Relaxed structures: MgCd2ZnS4

One point defect at a time was put into MgCd2ZnS4: Zn-on-Mg antisite; S vacancy (next to 3 Mg and 1 Zn); Cd vacancy (site 1 of 2). The perfect cell has 32 atoms. Its lattice was held, and the atoms relaxed.

MgCd2ZnS4 (R3m), relaxed in r2SCAN:
{"group": "R3m", "cell": {"a": 4.022, "c": 39.77}, "sites": [["Cd", "3a", 0, 0, 0.7537], ["Cd", "3a", 0, 0, 0.9992], ["Mg", "3a", 0, 0, 0.2467], ["S", "3a", 0, 0, 0.0627], ["S", "3a", 0, 0, 0.3081], ["S", "3a", 0, 0, 0.5603], ["S", "3a", 0, 0, 0.8176], ["Zn", "3a", 0, 0, 0.5016]]}

A neutral Zn-on-Mg antisite in MgCd2ZnS4 (R3m), 32-atom cell, relaxed in r2SCAN:
{"group": "R3m", "cell": {"a": 8.043, "c": 39.77}, "sites": [["Cd", "3a", 0, 0, 0.0005], ["Cd", "3a", 0, 0, 0.246], ["Cd", "9b", 0.0008, 0.5004, 0.2463], ["Cd", "9b", 0.1678, 0.3355, 0.3348], ["Mg", "9b", 0.1669, 0.3338, 0.0865], ["S", "3a", 0, 0, 0.1816], ["S", "3a", 0, 0, 0.4397], ["S", "3a", 0, 0, 0.6942], ["S", "3a", 0, 0, 0.9371], ["S", "9b", 0.0001, 0.5, 0.1824], ["S", "9b", 0.0002, 0.5001, 0.9377], ["S", "9b", 0.0006, 0.5003, 0.6919], ["S", "9b", 0.0093, 0.5046, 0.439], ["Zn", "3a", 0, 0, 0.4984], ["Zn", "3a", 0, 0, 0.7534], ["Zn", "9b", 0.0024, 0.5012, 0.4978]]}

A neutral Zn-on-Mg antisite in MgCd2ZnS4 (R3m), 32-atom cell, relaxed in PBEsol:
{"group": "R3m", "cell": {"a": 7.994, "c": 39.47}, "sites": [["Cd", "3a", 0, 0, 0.0003], ["Cd", "3a", 0, 0, 0.2461], ["Cd", "9b", 0.0008, 0.5004, 0.2465], ["Cd", "9b", 0.1679, 0.3358, 0.3346], ["Mg", "9b", 0.1668, 0.3336, 0.0865], ["S", "3a", 0, 0, 0.1818], ["S", "3a", 0, 0, 0.44], ["S", "3a", 0, 0, 0.6939], ["S", "3a", 0, 0, 0.9369], ["S", "9b", 0.0001, 0.5, 0.1826], ["S", "9b", 0.0002, 0.5001, 0.9376], ["S", "9b", 0.0007, 0.5003, 0.6914], ["S", "9b", 0.0107, 0.5053, 0.4391], ["Zn", "3a", 0, 0, 0.4988], ["Zn", "3a", 0, 0, 0.7533], ["Zn", "9b", 0.0025, 0.5012, 0.4981]]}

A neutral S vacancy (next to 3 Mg and 1 Zn) in MgCd2ZnS4 (R3m), 32-atom cell, relaxed in r2SCAN:
{"group": "R3m", "cell": {"a": 8.043, "c": 39.77}, "sites": [["Cd", "3a", 0, 0, 0.503], ["Cd", "3a", 0, 0, 0.7459], ["Cd", "9b", 0, 0.5, 0.7452], ["Cd", "9b", 0.0015, 0.5007, 0.5008], ["Mg", "3a", 0, 0, 0.2529], ["Mg", "9b", 0.1702, 0.3403, 0.5894], ["S", "3a", 0, 0, 0.1916], ["S", "3a", 0, 0, 0.4384], ["S", "3a", 0, 0, 0.6821], ["S", "9b", 0.0014, 0.5007, 0.9401], ["S", "9b", 0.0051, 0.5025, 0.681], ["S", "9b", 0.1668, 0.3335, 0.7707], ["S", "9b", 0.1691, 0.3381, 0.5277], ["Zn", "3a", 0, 0, 0.9834], ["Zn", "9b", 0.0059, 0.5029, 0.9994]]}

A neutral S vacancy (next to 3 Mg and 1 Zn) in MgCd2ZnS4 (R3m), 32-atom cell, relaxed in PBEsol:
{"group": "R3m", "cell": {"a": 7.994, "c": 39.47}, "sites": [["Cd", "3a", 0, 0, 0.503], ["Cd", "3a", 0, 0, 0.7459], ["Cd", "9b", 0.002, 0.501, 0.5006], ["Cd", "9b", 0.1667, 0.3335, 0.0788], ["Mg", "3a", 0, 0, 0.2526], ["Mg", "9b", 0.1736, 0.3472, 0.5896], ["S", "3a", 0, 0, 0.1909], ["S", "3a", 0, 0, 0.4383], ["S", "3a", 0, 0, 0.6822], ["S", "9b", 0.0007, 0.5003, 0.94], ["S", "9b", 0.0056, 0.5028, 0.6811], ["S", "9b", 0.1667, 0.3334, 0.7705], ["S", "9b", 0.1691, 0.3382, 0.5272], ["Zn", "3a", 0, 0, 0.9857], ["Zn", "9b", 0.0047, 0.5024, 0.9992]]}

A neutral Cd vacancy (site 1 of 2) in MgCd2ZnS4 (R3m), 32-atom cell, relaxed in r2SCAN:
{"group": "R3m", "cell": {"a": 8.043, "c": 39.77}, "sites": [["Cd", "3a", 0, 0, 0.2466], ["Cd", "9b", 0.0072, 0.5036, 0.0015], ["Cd", "9b", 0.174, 0.348, 0.5804], ["Mg", "3a", 0, 0, 0.7531], ["Mg", "9b", 0.0004, 0.5002, 0.752], ["S", "3a", 0, 0, 0.1826], ["S", "3a", 0, 0, 0.4395], ["S", "3a", 0, 0, 0.6911], ["S", "3a", 0, 0, 0.942], ["S", "9b", 0.0135, 0.5067, 0.6904], ["S", "9b", 0.1668, 0.3336, 0.5162], ["S", "9b", 0.1668, 0.3336, 0.7728], ["S", "9b", 0.1678, 0.3356, 0.2707], ["Zn", "3a", 0, 0, 0.4983], ["Zn", "9b", 0.0004, 0.5002, 0.4982]]}

A neutral Cd vacancy (site 1 of 2) in MgCd2ZnS4 (R3m), 32-atom cell, relaxed in PBEsol:
{"group": "R3m", "cell": {"a": 7.994, "c": 39.47}, "sites": [["Cd", "3a", 0, 0, 0.247], ["Cd", "9b", 0.0087, 0.5043, 0.0016], ["Cd", "9b", 0.1744, 0.3489, 0.5806], ["Mg", "3a", 0, 0, 0.753], ["Mg", "9b", 0.0003, 0.5002, 0.7515], ["S", "3a", 0, 0, 0.1829], ["S", "3a", 0, 0, 0.4396], ["S", "3a", 0, 0, 0.6905], ["S", "3a", 0, 0, 0.9426], ["S", "9b", 0.018, 0.509, 0.6894], ["S", "9b", 0.1668, 0.3336, 0.5165], ["S", "9b", 0.167, 0.334, 0.773], ["S", "9b", 0.168, 0.336, 0.2707], ["Zn", "3a", 0, 0, 0.4986], ["Zn", "9b", 0.0002, 0.5001, 0.4985]]}
